Hexagonal Eu3Co11C4 from first principles

The starting structure is that of Gd3Co11B4 (Cmmm), with Gd replaced by Eu, and B replaced by C.

Method
VASP relaxed the atoms and the lattice in PBE+U, with PBE PAW potentials (C, Co, Eu), a 520 eV cutoff, Gaussian smearing of 0.1 eV, U = 6 eV on Eu f and 6×6×3 k-points along the computed cell's own vectors. The spins are collinear and spin–orbit coupling is left out, so no moment has an orbital part. An atom's moment is the part within a sphere round it, so the atoms' moments needn't add up to the cell's. In a test, such moments on V to Ni lay typically 0.2 to 0.4 μB from measured ordered moments. In a test, a search of spin orders like the one below ended with antiparallel spins for three in four known antiferromagnets, and with parallel ones for seven in eight ferromagnets.

Computing times, on virtual CPUs of a shared server
Method | k-points | Work | Runs | Total CPU time
PBE+U (VASP) | 6×6×3 | 1 cell of 18 atoms, relaxed | 5 | 23 h
A total includes any relaxation, mostly from another method's geometry, and further runs for band edges, spin states, other properties or references, whose cells and meshes can differ.

The PBE+U formation energy is against the pure elements, each relaxed by the same method, and has no fitted corrections. In a test on known compounds, such values lay typically 0.05 eV per atom from measured enthalpies, and over 0.18 in one case of ten.

Results
Property | Method and value
Net spin moment of the 18-atom cell | PBE+U gives 13.16 μB
Formation energy | PBE+U gives 0.079 eV/atom
Volume | PBE+U gives 12.03 Å³ per atom

In PBE+U the state given has antiparallel spins that don't cancel, and no gap or one of under 0.1 eV. Its spins started with sizes of 2.5 μB on Co and 7 μB on Eu. The crystal was first relaxed from a start with the spin of Eu opposed to those of the 3d metals, and one other pattern of signs was then tried at that geometry. The first state is the one given. The other had parallel spins, with a net moment of 27.96 μB for this cell, and lay 21 meV per atom of Co or Eu above it. An order that wasn't tried may lie lower. The relaxation kept the symmetry of the atoms and their starting spins. Any distortions of under 0.02 Å were then averaged out. The crystal started in the space group Cmmm and ended in P6/mmm.

As the formation energy is positive, the crystal is unstable against its elements in this method.

Structure
The crystal is hexagonal, P6/mmm (No. 191), with a = 5.186 Å, c = 9.296 Å. These and the sites are of the conventional cell, and the computed one has 18 atoms.

Element | Site | Position | Spin moment in PBE+U (μB)
C | 4h | 1/3, 2/3, 0.3499 | 0.00
Co | 6i | 0, 1/2, 0.2193 | −0.75
Co | 2c | 1/3, 2/3, 0 | −1.84
Co | 3g | 0, 1/2, 1/2 | −0.10
Eu | 2e | 0, 0, 0.3421 | 6.74
Eu | 1a | 0, 0, 0 | 6.72